Relaxed structures: AgIn2

In AgIn2, every Ag atom was replaced by Cu, Pd or Au. Each began in the structure of AgIn2, and the atoms and the lattice relaxed within its symmetry.

AgIn2 (R-3m), relaxed in PBEsol (our DFT code):
{"group": "R-3m", "cell": {"a": 3.271, "c": 21.46}, "sites": [["Ag", "3a", 0, 0, 0], ["In", "6c", 0, 0, 0.2283]]}

AgIn2 (R-3m), relaxed in r2SCAN (our DFT code):
{"group": "R-3m", "cell": {"a": 3.311, "c": 21.641}, "sites": [["Ag", "3a", 0, 0, 0], ["In", "6c", 0, 0, 0.2281]]}

AgIn2 (R-3m), relaxed in OFR2 (VASP):
{"group": "R-3m", "cell": {"a": 3.3, "c": 21.338}, "sites": [["Ag", "3a", 0, 0, 0], ["In", "6c", 0, 0, 0.2285]]}

AgIn2 (R-3m), relaxed in HSE06 (our DFT code):
{"group": "R-3m", "cell": {"a": 3.377, "c": 21.212}, "sites": [["Ag", "3a", 0, 0, 0], ["In", "6c", 0, 0, 0.2274]]}

CuIn2 (R-3m), unstable to distortion according to a learned potential, relaxed in PBEsol (our DFT code):
{"group": "R-3m", "cell": {"a": 3.34, "c": 19.156}, "sites": [["Cu", "3a", 0, 0, 0], ["In", "6c", 0, 0, 0.2342]]}

CuIn2 (R-3m), unstable to distortion according to a learned potential, relaxed in r2SCAN (our DFT code):
{"group": "R-3m", "cell": {"a": 3.396, "c": 19.082}, "sites": [["Cu", "3a", 0, 0, 0], ["In", "6c", 0, 0, 0.2346]]}

CuIn2 (R-3m), unstable to distortion according to a learned potential, relaxed in HSE06 (our DFT code):
{"group": "R-3m", "cell": {"a": 3.346, "c": 19.81}, "sites": [["Cu", "3a", 0, 0, 0], ["In", "6c", 0, 0, 0.2328]]}

PdIn2 (R-3m), unstable to distortion according to a learned potential, relaxed in r2SCAN (our DFT code):
{"group": "R-3m", "cell": {"a": 3.315, "c": 19.721}, "sites": [["In", "6c", 0, 0, 0.232], ["Pd", "3a", 0, 0, 0]]}

PdIn2 (R-3m), unstable to distortion according to a learned potential, relaxed in OFR2 (VASP):
{"group": "R-3m", "cell": {"a": 3.292, "c": 19.587}, "sites": [["In", "6c", 0, 0, 0.2317], ["Pd", "3a", 0, 0, 0]]}

PdIn2 (R-3m), unstable to distortion according to a learned potential, relaxed in HSE06 (our DFT code):
{"group": "R-3m", "cell": {"a": 3.323, "c": 19.655}, "sites": [["In", "6c", 0, 0, 0.2318], ["Pd", "3a", 0, 0, 0]]}

AuIn2 (R-3m), unstable to distortion according to a learned potential, relaxed in PBEsol (our DFT code) (doubtful):
{"group": "R-3m", "cell": {"a": 3.592, "c": 18.904}, "sites": [["Au", "3a", 0, 0, 0], ["In", "6c", 0, 0, 0.232]]}

AuIn2 (R-3m), unstable to distortion according to a learned potential, relaxed in HSE06 (our DFT code):
{"group": "R-3m", "cell": {"a": 3.56, "c": 19.729}, "sites": [["Au", "3a", 0, 0, 0], ["In", "6c", 0, 0, 0.2318]]}

PdIn2 (R-3m), held on the lattice of AgIn2, relaxed in PBEsol (our DFT code):
{"group": "R-3m", "cell": {"a": 3.271, "c": 21.461}, "sites": [["In", "6c", 0, 0, 0.2355], ["Pd", "3a", 0, 0, 0]]}

PdIn2 (R-3m), held on the lattice of AgIn2, relaxed in r2SCAN (our DFT code):
{"group": "R-3m", "cell": {"a": 3.311, "c": 21.641}, "sites": [["In", "6c", 0, 0, 0.2363], ["Pd", "3a", 0, 0, 0]]}

PdIn2 (R-3m), held on the lattice of AgIn2, relaxed in HSE06 (our DFT code):
{"group": "R-3m", "cell": {"a": 3.381, "c": 21.166}, "sites": [["In", "6c", 0, 0, 0.2364], ["Pd", "3a", 0, 0, 0]]}
